Relaxed structures: Pb2AlTaO6

In Pb2AlTaO6, one Al atom in 4 was replaced by Si, Zn or Ge. All runs used one cell of 40 atoms, in which the atoms and the lattice relaxed.

Pb2AlTaO6 (R-3), relaxed in GAM (VASP):
{"group": "R-3", "cell": {"a": 5.625, "c": 13.778}, "sites": [["Al", "3a", 0, 0, 0], ["O", "18f", 0.0039, 0.5021, 0.749], ["Pb", "6c", 0, 0, 0.25], ["Ta", "3b", 0, 0, 0.5]]}

Si substituting for Al in Pb2AlTaO6 (R-3), 1 in 4, spin-polarized, relaxed in PBEsol (our DFT code):
{"group": "R-3m", "cell": {"a": 11.039, "c": 13.515}, "sites": [["Al", "9e", 0, 0.5, 0], ["O", "18h", 0.0786, 0.1573, 0.9213], ["O", "18h", 0.085, 0.17, 0.415], ["O", "36i", 0.0024, 0.2512, 0.2511], ["Pb", "6c", 0, 0, 0.2516], ["Pb", "18h", 0.0022, 0.5011, 0.2494], ["Si", "3a", 0, 0, 0], ["Ta", "3b", 0, 0, 0.5], ["Ta", "9d", 0, 0.5, 0.5]]}

Zn substituting for Al in Pb2AlTaO6 (R-3), 1 in 4, relaxed in PBEsol (our DFT code):
{"group": "R-3", "cell": {"a": 11.134, "c": 13.586}, "sites": [["Al", "9e", 0, 0.5, 0], ["O", "18f", 0.0062, 0.2688, 0.7395], ["O", "18f", 0.0109, 0.2396, 0.2432], ["O", "18f", 0.0541, 0.17, 0.9138], ["O", "18f", 0.0811, 0.9115, 0.4157], ["Pb", "6c", 0, 0, 0.2438], ["Pb", "18f", 0.0023, 0.5018, 0.2512], ["Ta", "3b", 0, 0, 0.5], ["Ta", "9d", 0, 0.5, 0.5], ["Zn", "3a", 0, 0, 0]]}

Zn substituting for Al in Pb2AlTaO6 (R-3), 1 in 4, relaxed in GAM (VASP):
{"group": "R-3", "cell": {"a": 11.329, "c": 13.859}, "sites": [["Al", "9e", 0, 0.5, 0], ["O", "18f", 0.0055, 0.265, 0.7406], ["O", "18f", 0.0098, 0.2425, 0.2439], ["O", "18f", 0.0603, 0.1724, 0.913], ["O", "18f", 0.0829, 0.9146, 0.4161], ["Pb", "6c", 0, 0, 0.2461], ["Pb", "18f", 0.0014, 0.5004, 0.2512], ["Ta", "3b", 0, 0, 0.5], ["Ta", "9d", 0, 0.5, 0.5], ["Zn", "3a", 0, 0, 0]]}

Zn substituting for Al in Pb2AlTaO6 (R-3), 1 in 4, relaxed in r2SCAN (our DFT code):
{"group": "R-3", "cell": {"a": 11.16, "c": 13.63}, "sites": [["Al", "9e", 0, 0.5, 0], ["O", "18f", 0.0053, 0.2674, 0.7403], ["O", "18f", 0.0103, 0.2403, 0.244], ["O", "18f", 0.0566, 0.1705, 0.9139], ["O", "18f", 0.0808, 0.9114, 0.4157], ["Pb", "6c", 0, 0, 0.2448], ["Pb", "18f", 0.0014, 0.5006, 0.2512], ["Ta", "3b", 0, 0, 0.5], ["Ta", "9d", 0, 0.5, 0.5], ["Zn", "3a", 0, 0, 0]]}

Ge substituting for Al in Pb2AlTaO6 (R-3), 1 in 4, spin-polarized, relaxed in PBEsol (our DFT code):
{"group": "R-3", "cell": {"a": 11.086, "c": 13.594}, "sites": [["Al", "9e", 0, 0.5, 0], ["Ge", "3a", 0, 0, 0], ["O", "18f", 0.0023, 0.7511, 0.2514], ["O", "18f", 0.0024, 0.2511, 0.2513], ["O", "18f", 0.0811, 0.1624, 0.919], ["O", "18f", 0.0848, 0.9152, 0.4151], ["Pb", "6c", 0, 0, 0.2533], ["Pb", "18f", 0.0044, 0.5022, 0.2491], ["Ta", "3b", 0, 0, 0.5], ["Ta", "9d", 0, 0.5, 0.5]]}

Ge substituting for Al in Pb2AlTaO6 (R-3), 1 in 4, spin-polarized, relaxed in r2SCAN (our DFT code):
{"group": "R-3m", "cell": {"a": 11.11, "c": 13.626}, "sites": [["Al", "9e", 0, 0.5, 0], ["Ge", "3a", 0, 0, 0], ["O", "18h", 0.081, 0.162, 0.9192], ["O", "18h", 0.0848, 0.1695, 0.4151], ["O", "36i", 0.0022, 0.2511, 0.2513], ["Pb", "6c", 0, 0, 0.2532], ["Pb", "18h", 0.0042, 0.5021, 0.2492], ["Ta", "3b", 0, 0, 0.5], ["Ta", "9d", 0, 0.5, 0.5]]}
